Relaxed structures: GaSb

Films of GaSb with (110) faces were cut to different thicknesses. Each has the bulk's composition, and bare surfaces. The in-plane lattice was held at the bulk's, and all atoms relaxed.

The (110) surface of GaSb (F-43m), 4.4 Å film, relaxed in PBE (GPAW):
4
Lattice="4.3916 0 0 0 6.2106 0 0 0 15.1941" pbc="T T F"
Sb 2.196 3.343 6.208
Ga 0 4.42 7.293
Ga 2.196 1.315 7.901
Sb 0 0.238 8.986

The (110) surface of GaSb (F-43m), 8.8 Å film, relaxed in PBE (GPAW):
8
Lattice="4.3916 0 0 0 6.2106 0 0 0 19.5822" pbc="T T F"
Sb 2.196 3.071 6.206
Ga 0 4.351 7.031
Ga 2.196 1.732 8.559
Sb 0 0.162 8.766
Sb 2.196 3.267 10.816
Ga 0 4.837 11.023
Ga 2.196 1.246 12.552
Sb 0 6.176 13.376

The (110) surface of GaSb (F-43m), 13.2 Å film, relaxed in PBE (GPAW):
12
Lattice="4.3916 0 0 0 6.2106 0 0 0 23.9703" pbc="T T F"
Sb 2.196 3.014 6.219
Ga 0 4.304 7.016
Ga 2.196 1.688 8.581
Sb 0 0.125 8.736
Sb 2.196 3.195 10.835
Ga 0 4.754 10.936
Ga 2.196 1.649 13.034
Sb 0 0.09 13.135
Sb 2.196 3.23 15.234
Ga 0 4.793 15.39
Ga 2.196 1.198 16.954
Sb 0 6.119 17.751

The (110) surface of GaSb (F-43m), 17.6 Å film, relaxed in PBE (GPAW):
16
Lattice="4.3916 0 0 0 6.2106 0 0 0 28.3584" pbc="T T F"
Sb 2.196 2.986 6.222
Ga 0 4.28 7.01
Ga 2.196 1.667 8.588
Sb 0 0.103 8.725
Sb 2.196 3.169 10.846
Ga 0 4.728 10.918
Sb 0 0.073 13.107
Ga 2.196 1.625 13.051
Sb 2.196 3.179 15.251
Ga 0 4.73 15.308
Ga 2.196 1.622 17.44
Sb 0 0.064 17.512
Sb 2.196 3.208 19.633
Ga 0 4.773 19.77
Ga 2.196 1.175 21.348
Sb 0 6.092 22.137
